Relaxed structures: Mg2ZnO3

In Mg2ZnO3, one O atom in 15 (next to 2 Mg and 4 Zn) was replaced by H or P. All runs used one cell of 30 atoms, in which the atoms and the lattice relaxed.

H substituting for O (next to 2 Mg and 4 Zn) in Mg2ZnO3 (I4/mmm), 1 in 15, relaxed in r2SCAN (VASP):
{"group": "I4/m", "cell": {"a": 6.681, "c": 12.867}, "sites": [["H", "2a", 0, 0, 0], ["Mg", "4e", 0, 0, 0.1747], ["Mg", "16i", 0.1005, 0.3011, 0.3352], ["O", "4e", 0, 0, 0.3329], ["O", "8h", 0.1009, 0.3015, 0.5], ["O", "16i", 0.0988, 0.2976, 0.1695], ["Zn", "2b", 0, 0, 0.5], ["Zn", "8h", 0.0997, 0.2983, 0]]}

H substituting for O (next to 2 Mg and 4 Zn) in Mg2ZnO3 (I4/mmm), 1 in 15, relaxed in PBEsol (VASP):
{"group": "I4/m", "cell": {"a": 6.695, "c": 12.878}, "sites": [["H", "2a", 0, 0, 0], ["Mg", "4e", 0, 0, 0.1741], ["Mg", "16i", 0.1005, 0.3011, 0.3357], ["O", "4e", 0, 0, 0.3331], ["O", "8h", 0.1014, 0.3016, 0.5], ["O", "16i", 0.0988, 0.2976, 0.1691], ["Zn", "2b", 0, 0, 0.5], ["Zn", "8h", 0.0995, 0.2979, 0]]}

P substituting for O (next to 2 Mg and 4 Zn) in Mg2ZnO3 (I4/mmm), 1 in 15, spin-polarized, relaxed in r2SCAN (VASP):
{"group": "I4/m", "cell": {"a": 6.756, "c": 13.184}, "sites": [["Mg", "4e", 0, 0, 0.1854], ["Mg", "16i", 0.103, 0.304, 0.334], ["O", "4e", 0, 0, 0.3356], ["O", "8h", 0.0872, 0.2972, 0.5], ["O", "16i", 0.1022, 0.3023, 0.1729], ["P", "2a", 0, 0, 0], ["Zn", "2b", 0, 0, 0.5], ["Zn", "8h", 0.1091, 0.3134, 0]]}

P substituting for O (next to 2 Mg and 4 Zn) in Mg2ZnO3 (I4/mmm), 1 in 15, spin-polarized, relaxed in PBEsol (VASP):
{"group": "I4/m", "cell": {"a": 6.771, "c": 13.158}, "sites": [["Mg", "4e", 0, 0, 0.1838], ["Mg", "16i", 0.1036, 0.3041, 0.3343], ["O", "4e", 0, 0, 0.336], ["O", "8h", 0.0886, 0.2977, 0.5], ["O", "16i", 0.1032, 0.3037, 0.1721], ["P", "2a", 0, 0, 0], ["Zn", "2b", 0, 0, 0.5], ["Zn", "8h", 0.1091, 0.3136, 0]]}
